Relaxed structures: NiAl2

The outermost plane of Al on both faces of a (100) film of NiAl2 was replaced by Si, Ga or In. The film has 12 atoms in its cell. They relaxed, at the in-plane lattice that an earlier step gave it.

A (100) film of NiAl2, about 13 Å thick ({111} on the underlying cubic axes), relaxed in PBEsol (VASP):
12
Lattice="4.4537 0 0 0 2.7984 0 0 0 23.8494" pbc="T T F"
Al 1.933 0 6.336
Ni 4.152 1.399 6.763
Al 0.436 0 8.707
Al 2.641 1.399 8.658
Ni 1.181 1.399 10.73
Al 3.316 0 10.924
Al 0.094 1.399 12.926
Ni 2.229 0 13.119
Al 2.973 1.399 15.142
Al 0.769 0 15.191
Ni 3.711 0 17.086
Al 1.477 1.399 17.513

A (100) film of NiAl2, about 13 Å thick ({111} on the underlying cubic axes), with Si for the outermost Al, relaxed in PBEsol (VASP):
12
Lattice="4.4537 0 0 0 2.7984 0 0 0 24.1774" pbc="T T F"
Si 1.81 0 6.718
Ni 4.036 1.399 6.915
Al 2.612 1.399 8.845
Al 0.406 0 8.9
Ni 1.205 1.399 10.911
Al 3.324 0 11.09
Al 0.085 1.399 13.087
Ni 2.205 0 13.266
Al 0.798 0 15.333
Al 3.004 1.399 15.278
Ni 3.827 0 17.262
Si 1.599 1.399 17.46

A (100) film of NiAl2, about 13 Å thick ({111} on the underlying cubic axes), with Ga for the outermost Al, relaxed in PBEsol (VASP):
12
Lattice="4.4537 0 0 0 2.7984 0 0 0 24.1774" pbc="T T F"
Ga 1.953 0 6.472
Ni 4.168 1.399 6.932
Al 2.654 1.399 8.819
Al 0.446 0 8.873
Ni 1.183 1.399 10.9
Al 3.316 0 11.085
Al 0.093 1.399 13.092
Ni 2.226 0 13.278
Al 2.963 1.399 15.305
Al 0.756 0 15.358
Ni 3.696 0 17.246
Ga 1.457 1.399 17.706

A (100) film of NiAl2, about 13 Å thick ({111} on the underlying cubic axes), with In for the outermost Al, relaxed in PBEsol (VASP) (doubtful: the cells may differ in a second way, such as a distortion that only some of them made, so their differences needn't come from the stated change):
12
Lattice="4.4537 0 0 0 2.7984 0 0 0 24.1774" pbc="T T F"
In 3.356 0 5.847
Ni 1.154 1.399 7.139
Al 3.385 1.399 8.425
Al 1.167 0 9.127
Al 3.438 0 10.935
Ni 1.208 1.399 11.113
Ni 2.201 0 13.064
Al 4.426 1.399 13.242
Al 2.243 1.399 15.05
Al 0.025 0 15.752
Ni 2.255 0 17.038
In 0.053 1.399 18.33
